Orthorhombic NaCuF3 from first principles

The starting structure is Materials Project mp-505085.

Our DFT code relaxed the cell in HSE06, with our DFT code's soft PAW datasets, plane waves to 420 eV, Gaussian smearing of 0.02 eV. That geometry also served for local-orbital PBEsol+U (SIESTA; U = 4.5 eV on Cu 3d). A copy was also relaxed with r2SCAN (our DFT code).

Computing times, on virtual CPUs of a shared AMD EPYC server
Method | k-points | One run
HSE06 (our DFT code) | 5×4×5 | 82 s on 12 CPUs
r2SCAN (our DFT code) | 5×4×5 | 77 s on 2 CPUs
PBEsol+U (SIESTA) | 5×4×5 | not given
r2SCAN+D4 (our DFT code) | 5×4×5 | 49 s on 2 CPUs
HSE12s (our DFT code) | 3×3×3 | 53 s on 4 CPUs
PBEsol+DMFT (w2dynamics) | 6×6×6 | not given
One run is the wall time to compute the 20-atom cell from scratch, at fixed geometry with those k-points, plus any analysis of its bands, orbitals and charges, which differs between methods. Semilocal runs correct the energies, forces and stresses of HSE12s (our DFT code) for a coarse k-mesh, and a single run's time leaves them out. DMFT's k-points and times are for primitive cells, which can have fewer atoms, and one run covers its bands and all the iterations of its loop.

Bulk NaCuF3 was computed with parallel spins. At its relaxed geometry under PBEsol, the lower of two antiparallel starts ends within 15 meV per magnetic atom, so the true order is left open. A review of the runs doubts the band gap and spin moment per atom from PBEsol+U (SIESTA), as the run may have ended in a false, metastable or unconverged electronic or spin state.

Property | HSE06 | r2SCAN | PBEsol+U
Band gap (eV) | 4.16 | 0.75 | 0.00
Formation energy (eV/atom) | −2.270 | −2.313 | n/a
Spin moment per atom (μB) | 0.20 | 0.20 | 0.00
Volume per atom (Å³) | 12.03 | 11.60 | n/a
Harmonic-mean electron mass (m_e) | n/a | 2.860 | n/a

In GPAW, PBEsol converged to another spin state. The hybrid HSE12s in our DFT code disagrees on the band gap, giving 6.20 eV. Dynamical mean-field theory (PBEsol+DMFT in w2dynamics; U = 9.4 eV and J = 0.98 eV on Cu d; a static U of 12 eV on F p) describes the paramagnet at 600 K. Such results depend on U and J, and a gap is typically 0.6 eV off. The paramagnet is an insulator, whose states are 82% Cu d just below the gap and 95% just above. It has a gap of about 5.5 eV and unscreened d moments of up to 1.0 μB.

At 0 K, PBEsol in our DFT code finds no imaginary vibration at the zone centre.

data_NaCuF3
_symmetry_space_group_name_H-M 'Pnma'
_symmetry_Int_Tables_number 62
_cell_length_a 5.902
_cell_length_b 7.472
_cell_length_c 5.454
_cell_angle_alpha 90
_cell_angle_beta 90
_cell_angle_gamma 90
loop_
_atom_site_label
_atom_site_fract_x
_atom_site_fract_y
_atom_site_fract_z
F1 0.1656 0.551 0.2864
F2 0.4621 0.25 0.3922
Na1 0.0719 0.25 0.5128
Cu1 0 0 0

Na has 8 F at 2.30 to 2.62 Å; Cu has 6 F at 1.88 to 2.32 Å.